Relaxed structures: KCl

In strained KCl, one Cl atom in 16 was replaced by O, S or Se. All runs used one cell of 32 atoms, in which the atoms and the lattice normal to the strained plane relaxed.

O substituting for Cl in KCl (Immm), under -1% of biaxial strain in the (110) plane, 1 in 16, spin-polarized, relaxed in PBEsol:
{"group": "Fmmm", "cell": {"a": 12.363, "b": 17.483, "c": 17.596}, "sites": [["Cl", "4a", 0, 0, 0], ["Cl", "8c", 0, 0.25, 0.25], ["Cl", "8h", 0, 0.2495, 0.5], ["Cl", "8i", 0, 0, 0.252], ["Cl", "32p", 0.2487, 0.1242, 0.3758], ["K", "8d", 0.25, 0, 0.25], ["K", "8e", 0.25, 0.25, 0], ["K", "8f", 0.25, 0.25, 0.25], ["K", "8g", 0.2399, 0, 0.5], ["K", "16m", 0, 0.1191, 0.382], ["K", "16m", 0, 0.1249, 0.1254], ["O", "4b", 0, 0, 0.5]]}

S substituting for Cl in KCl (Immm), under -1% of biaxial strain in the (110) plane, 1 in 16, spin-polarized, relaxed in PBEsol:
{"group": "Fmmm", "cell": {"a": 12.363, "b": 17.483, "c": 17.924}, "sites": [["Cl", "4a", 0, 0, 0], ["Cl", "8c", 0, 0.25, 0.25], ["Cl", "8h", 0, 0.245, 0.5], ["Cl", "8i", 0, 0, 0.2461], ["Cl", "32p", 0.2495, 0.1256, 0.1254], ["K", "8d", 0.25, 0, 0.25], ["K", "8e", 0.25, 0.25, 0], ["K", "8f", 0.25, 0.25, 0.25], ["K", "8g", 0.2471, 0, 0], ["K", "16m", 0, 0.124, 0.3704], ["K", "16m", 0, 0.1264, 0.1236], ["S", "4b", 0, 0, 0.5]]}

Se substituting for Cl in KCl (Immm), under -1% of biaxial strain in the (110) plane, 1 in 16, spin-polarized, relaxed in PBEsol:
{"group": "Fmmm", "cell": {"a": 12.363, "b": 17.483, "c": 18.021}, "sites": [["Cl", "4a", 0, 0, 0], ["Cl", "8c", 0, 0.25, 0.25], ["Cl", "8h", 0, 0.2445, 0.5], ["Cl", "8i", 0, 0, 0.2445], ["Cl", "32p", 0.2492, 0.1258, 0.1256], ["K", "8d", 0.25, 0, 0.25], ["K", "8e", 0.25, 0.25, 0], ["K", "8f", 0.25, 0.25, 0.25], ["K", "8g", 0.2432, 0, 0], ["K", "16m", 0, 0.1253, 0.3681], ["K", "16m", 0, 0.1268, 0.1234], ["Se", "4b", 0, 0, 0.5]]}
